Relaxed structures: YAl3B4O12

In YAl3B4O12, one B atom in 8 (site 1 of 2) was replaced by Ga, Ge or In. All runs used one cell of 40 atoms, in which the atoms and the lattice relaxed.

Ga substituting for B (site 1 of 2) in YAl3B4O12 (R32), 1 in 8, relaxed in HSE06:
{"group": "R3", "cell": {"a": 9.405, "c": 14.426}, "sites": [["Al", "9b", 0.006, 0.5594, 0.4996], ["Al", "9b", 0.1065, 0.7664, 0.3299], ["B", "3a", 0, 0, 0.7498], ["B", "9b", 0.1045, 0.3372, 0.5823], ["B", "9b", 0.1171, 0.339, 0.0801], ["Ga", "3a", 0, 0, 0.2892], ["O", "9b", 0.0096, 0.5844, 0.2422], ["O", "9b", 0.0105, 0.5993, 0.744], ["O", "9b", 0.0241, 0.1955, 0.3997], ["O", "9b", 0.0349, 0.2117, 0.9081], ["O", "9b", 0.1343, 0.4377, 0.761], ["O", "9b", 0.1435, 0.4397, 0.2605], ["O", "9b", 0.1485, 0.1452, 0.7484], ["O", "9b", 0.1578, 0.6682, 0.9149], ["Y", "3a", 0, 0, 0.01], ["Y", "3a", 0, 0, 0.5137]]}

Ga substituting for B (site 1 of 2) in YAl3B4O12 (R32), 1 in 8, relaxed in PBEsol:
{"group": "R3", "cell": {"a": 9.429, "c": 14.374}, "sites": [["Al", "9b", 0.0063, 0.5591, 0.5001], ["Al", "9b", 0.1067, 0.7671, 0.3304], ["B", "3a", 0, 0, 0.7506], ["B", "9b", 0.1055, 0.3379, 0.5829], ["B", "9b", 0.1173, 0.3393, 0.0807], ["Ga", "3a", 0, 0, 0.2923], ["O", "9b", 0.0111, 0.5859, 0.2417], ["O", "9b", 0.0119, 0.6001, 0.7438], ["O", "9b", 0.0244, 0.1943, 0.4006], ["O", "9b", 0.0345, 0.2095, 0.9092], ["O", "9b", 0.1336, 0.4364, 0.7616], ["O", "9b", 0.143, 0.4394, 0.2611], ["O", "9b", 0.1491, 0.1451, 0.749], ["O", "9b", 0.1586, 0.668, 0.915], ["Y", "3a", 0, 0, 0.0123], ["Y", "3a", 0, 0, 0.5154]]}

Ga substituting for B (site 1 of 2) in YAl3B4O12 (R32), 1 in 8, relaxed in r2SCAN:
{"group": "R3", "cell": {"a": 9.417, "c": 14.397}, "sites": [["Al", "9b", 0.0065, 0.5596, 0.4995], ["Al", "9b", 0.1063, 0.7669, 0.3298], ["B", "3a", 0, 0, 0.7498], ["B", "9b", 0.105, 0.3379, 0.5822], ["B", "9b", 0.117, 0.3394, 0.0802], ["Ga", "3a", 0, 0, 0.2902], ["O", "9b", 0.0108, 0.5851, 0.2415], ["O", "9b", 0.0115, 0.5994, 0.7435], ["O", "9b", 0.0246, 0.1951, 0.3997], ["O", "9b", 0.0348, 0.2104, 0.9082], ["O", "9b", 0.1331, 0.4357, 0.7614], ["O", "9b", 0.1422, 0.4381, 0.2608], ["O", "9b", 0.149, 0.145, 0.7482], ["O", "9b", 0.1586, 0.6687, 0.9146], ["Y", "3a", 0, 0, 0.0116], ["Y", "3a", 0, 0, 0.5148]]}

Ge substituting for B (site 1 of 2) in YAl3B4O12 (R32), 1 in 8, spin-polarized, relaxed in HSE06:
{"group": "R3", "cell": {"a": 9.405, "c": 14.45}, "sites": [["Al", "9b", 0.0002, 0.5579, 0.0005], ["Al", "9b", 0.0137, 0.5665, 0.501], ["B", "3a", 0, 0, 0.7497], ["B", "9b", 0.1052, 0.3351, 0.5844], ["B", "9b", 0.1122, 0.3381, 0.0839], ["Ge", "3a", 0, 0, 0.208], ["O", "9b", 0.0042, 0.5929, 0.7495], ["O", "9b", 0.0046, 0.585, 0.2491], ["O", "9b", 0.0315, 0.2105, 0.4058], ["O", "9b", 0.033, 0.212, 0.9083], ["O", "9b", 0.1388, 0.438, 0.763], ["O", "9b", 0.1449, 0.4407, 0.2606], ["O", "9b", 0.149, 0.1446, 0.7498], ["O", "9b", 0.1671, 0.6775, 0.918], ["Y", "3a", 0, 0, 0.0039], ["Y", "3a", 0, 0, 0.5025]]}

Ge substituting for B (site 1 of 2) in YAl3B4O12 (R32), 1 in 8, spin-polarized, relaxed in PBEsol:
{"group": "R3", "cell": {"a": 9.432, "c": 14.403}, "sites": [["Al", "9b", 0.0007, 0.5578, 0.0018], ["Al", "9b", 0.0135, 0.5662, 0.5022], ["B", "3a", 0, 0, 0.7509], ["B", "9b", 0.1055, 0.3351, 0.5857], ["B", "9b", 0.1127, 0.3382, 0.0853], ["Ge", "3a", 0, 0, 0.207], ["O", "9b", 0.0044, 0.5935, 0.7509], ["O", "9b", 0.0048, 0.5857, 0.2506], ["O", "9b", 0.0315, 0.21, 0.4073], ["O", "9b", 0.0326, 0.211, 0.9094], ["O", "9b", 0.1394, 0.4385, 0.7638], ["O", "9b", 0.1453, 0.4409, 0.2615], ["O", "9b", 0.1493, 0.1447, 0.7509], ["O", "9b", 0.1684, 0.6792, 0.9198], ["Y", "3a", 0, 0, 0.0042], ["Y", "3a", 0, 0, 0.5039]]}

Ge substituting for B (site 1 of 2) in YAl3B4O12 (R32), 1 in 8, spin-polarized, relaxed in r2SCAN:
{"group": "R3", "cell": {"a": 9.419, "c": 14.431}, "sites": [["Al", "9b", 0.0005, 0.5581, 0.0018], ["Al", "9b", 0.0138, 0.5665, 0.5022], ["B", "3a", 0, 0, 0.7509], ["B", "9b", 0.1053, 0.3353, 0.5856], ["B", "9b", 0.1122, 0.3384, 0.0851], ["Ge", "3a", 0, 0, 0.2093], ["O", "9b", 0.0047, 0.593, 0.7506], ["O", "9b", 0.005, 0.5852, 0.2502], ["O", "9b", 0.0318, 0.2103, 0.4068], ["O", "9b", 0.0331, 0.2117, 0.9092], ["O", "9b", 0.1381, 0.4367, 0.7642], ["O", "9b", 0.1444, 0.4399, 0.262], ["O", "9b", 0.1493, 0.1445, 0.751], ["O", "9b", 0.1677, 0.6783, 0.9195], ["Y", "3a", 0, 0, 0.0055], ["Y", "3a", 0, 0, 0.5042]]}

In substituting for B (site 1 of 2) in YAl3B4O12 (R32), 1 in 8, relaxed in HSE06:
{"group": "R3", "cell": {"a": 9.486, "c": 14.54}, "sites": [["Al", "9b", 0.0139, 0.5777, 0.5053], ["Al", "9b", 0.1139, 0.7742, 0.3341], ["B", "3a", 0, 0, 0.7494], ["B", "9b", 0.0032, 0.4335, 0.2502], ["B", "9b", 0.0035, 0.4518, 0.7511], ["In", "3a", 0, 0, 0.1959], ["O", "9b", 0.0277, 0.2252, 0.4046], ["O", "9b", 0.0382, 0.2274, 0.902], ["O", "9b", 0.0773, 0.731, 0.0907], ["O", "9b", 0.0983, 0.7539, 0.5922], ["O", "9b", 0.1461, 0.1458, 0.7513], ["O", "9b", 0.1493, 0.6698, 0.9206], ["O", "9b", 0.1552, 0.4518, 0.2579], ["O", "9b", 0.1589, 0.4715, 0.7605], ["Y", "3a", 0, 0, 0.4892], ["Y", "3a", 0, 0, 0.9792]]}

In substituting for B (site 1 of 2) in YAl3B4O12 (R32), 1 in 8, relaxed in PBEsol:
{"group": "R3", "cell": {"a": 9.506, "c": 14.489}, "sites": [["Al", "9b", 0.0124, 0.5747, 0.5045], ["Al", "9b", 0.1135, 0.7736, 0.334], ["B", "3a", 0, 0, 0.7492], ["B", "9b", 0.0033, 0.4507, 0.7513], ["B", "9b", 0.0038, 0.4349, 0.2501], ["In", "3a", 0, 0, 0.1952], ["O", "9b", 0.0004, 0.8539, 0.7512], ["O", "9b", 0.029, 0.2259, 0.4047], ["O", "9b", 0.0371, 0.2263, 0.9022], ["O", "9b", 0.0778, 0.7321, 0.091], ["O", "9b", 0.097, 0.7524, 0.5927], ["O", "9b", 0.1514, 0.6719, 0.9215], ["O", "9b", 0.1564, 0.453, 0.2575], ["O", "9b", 0.1592, 0.4691, 0.7606], ["Y", "3a", 0, 0, 0.4885], ["Y", "3a", 0, 0, 0.9785]]}

In substituting for B (site 1 of 2) in YAl3B4O12 (R32), 1 in 8, relaxed in r2SCAN:
{"group": "R3", "cell": {"a": 9.498, "c": 14.509}, "sites": [["Al", "9b", 0.0128, 0.5762, 0.5055], ["Al", "9b", 0.1137, 0.7736, 0.3346], ["B", "3a", 0, 0, 0.7498], ["B", "9b", 0.0036, 0.4511, 0.7516], ["B", "9b", 0.0038, 0.4341, 0.2507], ["In", "3a", 0, 0, 0.1958], ["O", "9b", 0.0003, 0.854, 0.7519], ["O", "9b", 0.0287, 0.2268, 0.4049], ["O", "9b", 0.0383, 0.2286, 0.9024], ["O", "9b", 0.078, 0.7318, 0.0914], ["O", "9b", 0.0983, 0.7532, 0.593], ["O", "9b", 0.1497, 0.6697, 0.9215], ["O", "9b", 0.1561, 0.4528, 0.2586], ["O", "9b", 0.1592, 0.4703, 0.7612], ["Y", "3a", 0, 0, 0.4888], ["Y", "3a", 0, 0, 0.9787]]}
